Relaxed structures: GaSe

A uniaxial stress strained a sheet of GaSe along a shortest lattice vector. Positive strain is tensile. The atoms and the rest of the lattice relaxed, so that the only stress is the imposed one.

A sheet of GaSe, -0.8% uniaxial strain along a shortest lattice vector, relaxed in PBEsol (GPAW):
4
Lattice="3.722 0 0 -1.861 3.2557 0 0 0 17.8184" pbc="T T F"
Se 0 2.167 6.498
Ga 0 0.003 7.688
Ga 0 0.003 10.129
Se 0 2.167 11.319

A sheet of GaSe, +0.8% uniaxial strain along a shortest lattice vector, relaxed in PBEsol (GPAW):
4
Lattice="3.782 0 0 -1.891 3.2428 0 0 0 17.8184" pbc="T T F"
Se 0 2.165 6.509
Ga 1.891 3.239 7.688
Ga 1.891 3.239 10.13
Se 0 2.165 11.309

A sheet of GaSe, +1.6% uniaxial strain along a shortest lattice vector, relaxed in PBEsol (GPAW):
4
Lattice="3.812 0 0 -1.906 3.2362 0 0 0 17.8184" pbc="T T F"
Se 0 2.164 6.514
Ga 1.906 3.229 7.687
Ga 1.906 3.229 10.13
Se 0 2.164 11.303

A sheet of GaSe, +1.6% uniaxial strain along a shortest lattice vector, other dimensions held, relaxed in PBEsol (GPAW):
4
Lattice="3.812 0 0 -1.906 3.2493 0 0 0 17.8184" pbc="T T F"
Se 0 2.172 6.518
Ga 1.906 3.244 7.687
Ga 1.906 3.244 10.13
Se 0 2.172 11.3
